Relaxed structures: Co4Ag5Cu3

The amount of Au in Co4Ag5Cu3 was varied, by putting it in place of one Ag atom (site 5 of 5) in cells of 48 and 12 atoms. In each cell the atoms and the lattice relaxed.

Co4Ag5Cu3 (P3m1), spin-polarized, relaxed in HSE06:
{"group": "P3m1", "cell": {"a": 2.77, "c": 26.541}, "sites": [["Ag", "1a", 0, 0, 0.0027], ["Ag", "1a", 0, 0, 0.8148], ["Ag", "1b", "1/3", "2/3", 0.0971], ["Ag", "1b", "1/3", "2/3", 0.4226], ["Ag", "1c", "2/3", "1/3", 0.9088], ["Co", "1a", 0, 0, 0.6561], ["Co", "1b", "1/3", "2/3", 0.7271], ["Co", "1c", "2/3", "1/3", 0.26], ["Co", "1c", "2/3", "1/3", 0.5841], ["Cu", "1a", 0, 0, 0.1824], ["Cu", "1a", 0, 0, 0.3371], ["Cu", "1a", 0, 0, 0.5071]]}

Co4Ag5Cu3 (P3m1), spin-polarized, relaxed in HSEsol:
{"group": "P3m1", "cell": {"a": 2.725, "c": 26.117}, "sites": [["Ag", "1a", 0, 0, 0.0028], ["Ag", "1a", 0, 0, 0.8147], ["Ag", "1b", "1/3", "2/3", 0.0973], ["Ag", "1b", "1/3", "2/3", 0.4225], ["Ag", "1c", "2/3", "1/3", 0.9087], ["Co", "1a", 0, 0, 0.656], ["Co", "1b", "1/3", "2/3", 0.727], ["Co", "1c", "2/3", "1/3", 0.26], ["Co", "1c", "2/3", "1/3", 0.5842], ["Cu", "1a", 0, 0, 0.1826], ["Cu", "1a", 0, 0, 0.337], ["Cu", "1a", 0, 0, 0.5072]]}

Au substituting for Ag (site 5 of 5) in Co4Ag5Cu3 (P3m1), 5% Au, spin-polarized, relaxed in r2SCAN:
{"group": "P3m1", "cell": {"a": 5.415, "c": 26.294}, "sites": [["Ag", "1b", "1/3", "2/3", 0.1002], ["Ag", "1b", "1/3", "2/3", 0.4229], ["Ag", "1c", "2/3", "1/3", 0.0051], ["Ag", "1c", "2/3", "1/3", 0.8078], ["Ag", "3d", 0.1666, 0.3332, 0.8114], ["Ag", "3d", 0.1667, 0.3334, 0.0041], ["Ag", "3d", 0.3332, 0.1666, 0.101], ["Ag", "3d", 0.3333, 0.1666, 0.4229], ["Ag", "3d", 0.5003, 0.0007, 0.907], ["Au", "1a", 0, 0, 0.9071], ["Co", "1a", 0, 0, 0.2615], ["Co", "1a", 0, 0, 0.583], ["Co", "1b", "1/3", "2/3", 0.7257], ["Co", "1c", "2/3", "1/3", 0.6546], ["Co", "3d", 0.1691, 0.3382, 0.6534], ["Co", "3d", 0.322, 0.161, 0.7229], ["Co", "3d", 0.5002, 0.0004, 0.262], ["Co", "3d", 0.5014, 0.0027, 0.5835], ["Cu", "1c", "2/3", "1/3", 0.1866], ["Cu", "1c", "2/3", "1/3", 0.3373], ["Cu", "1c", "2/3", "1/3", 0.5079], ["Cu", "3d", 0.1665, 0.3331, 0.3372], ["Cu", "3d", 0.167, 0.3341, 0.5082], ["Cu", "3d", 0.1672, 0.3344, 0.1864]]}

Au substituting for Ag (site 5 of 5) in Co4Ag5Cu3 (P3m1), 5% Au, spin-polarized, relaxed in PBEsol:
{"group": "P3m1", "cell": {"a": 5.347, "c": 26.032}, "sites": [["Ag", "1b", "1/3", "2/3", 0.1002], ["Ag", "1b", "1/3", "2/3", 0.4215], ["Ag", "1c", "2/3", "1/3", 0.0054], ["Ag", "1c", "2/3", "1/3", 0.8116], ["Ag", "3d", 0.1666, 0.3333, 0.0046], ["Ag", "3d", 0.1667, 0.3334, 0.812], ["Ag", "3d", 0.3332, 0.1666, 0.1009], ["Ag", "3d", 0.3333, 0.1667, 0.4215], ["Ag", "3d", 0.5001, 0.0003, 0.9083], ["Au", "1a", 0, 0, 0.9078], ["Co", "1a", 0, 0, 0.261], ["Co", "1a", 0, 0, 0.5826], ["Co", "1b", "1/3", "2/3", 0.7257], ["Co", "1c", "2/3", "1/3", 0.6543], ["Co", "3d", 0.1669, 0.3339, 0.6543], ["Co", "3d", 0.3328, 0.1664, 0.7255], ["Co", "3d", 0.5, 0, 0.2611], ["Co", "3d", 0.5001, 0.0002, 0.5825], ["Cu", "1c", "2/3", "1/3", 0.1866], ["Cu", "1c", "2/3", "1/3", 0.3356], ["Cu", "1c", "2/3", "1/3", 0.5073], ["Cu", "3d", 0.1666, 0.3332, 0.3356], ["Cu", "3d", 0.1666, 0.3333, 0.5074], ["Cu", "3d", 0.1669, 0.3339, 0.1865]]}

Au substituting for Ag (site 5 of 5) in Co4Ag5Cu3 (P3m1), 20% Au, spin-polarized, relaxed in r2SCAN:
12
Lattice="2.7083 0 0 -1.3541 2.3454 0 0 0 26.3773" pbc="T T T"
Ag 0 0 0.159
Ag 0 1.564 2.689
Cu 0 0 4.941
Co 1.354 0.782 6.923
Cu 0 0 8.905
Ag 0 1.564 11.157
Cu 0 0 13.395
Co 1.354 0.782 15.373
Co 0 0 17.22
Co 0 1.564 19.059
Ag 0 0 21.335
Au 1.354 0.782 23.922

Au substituting for Ag (site 5 of 5) in Co4Ag5Cu3 (P3m1), 20% Au, spin-polarized, relaxed in PBEsol:
12
Lattice="2.6776 0 0 -1.3388 2.3189 0 0 0 26.0872" pbc="T T T"
Ag 0 0 0.167
Ag 0 1.546 2.654
Cu 0 0 4.887
Co 1.339 0.773 6.825
Cu 0 0 8.763
Ag 0 1.546 10.996
Cu 0 0 13.227
Co 1.339 0.773 15.182
Co 0 0 17.047
Co 0 1.546 18.899
Ag 0 0 21.142
Au 1.339 0.773 23.692

Au substituting for Ag (site 5 of 5) in Co4Ag5Cu3 (P3m1), 20% Au, spin-polarized, relaxed in HSE06:
12
Lattice="2.7734 0 0 -1.3867 2.4019 0 0 0 26.5245" pbc="T T T"
Ag 0 0 0.091
Ag 0 1.601 2.582
Cu 0 0 4.842
Co 1.387 0.801 6.9
Cu 0 0 8.944
Ag 0 1.601 11.21
Cu 0 0 13.447
Co 1.387 0.801 15.489
Co 0 0 17.398
Co 0 1.601 19.281
Ag 0 0 21.596
Au 1.387 0.801 24.104

Au substituting for Ag (site 5 of 5) in Co4Ag5Cu3 (P3m1), 20% Au, spin-polarized, relaxed in HSEsol:
12
Lattice="2.7317 0 0 -1.3658 2.3657 0 0 0 26.102" pbc="T T T"
Ag 0 0 0.103
Ag 0 1.577 2.554
Cu 0 0 4.778
Co 1.366 0.789 6.793
Cu 0 0 8.798
Ag 0 1.577 11.025
Cu 0 0 13.231
Co 1.366 0.789 15.241
Co 0 0 17.113
Co 0 1.577 18.966
Ag 0 0 21.24
Au 1.366 0.789 23.72
